Relaxed structures: Kr

The crystal structure of Kr was changed from fcc to C2/m, bcc or hcp. The composition was held, and the atoms and the lattice relaxed within each structure's symmetry.

Kr (Fm-3m), relaxed in PBEsol+D3(BJ) (GPAW):
{"group": "Fm-3m", "cell": {"a": 5.665}, "sites": [["Kr", "4a", 0, 0, 0]]}

Kr (P63/mmc), relaxed in PBEsol+D3(BJ) (GPAW):
{"group": "P6_3/mmc", "cell": {"a": 4.004, "c": 6.54}, "sites": [["Kr", "2c", "1/3", "2/3", 0.25]]}
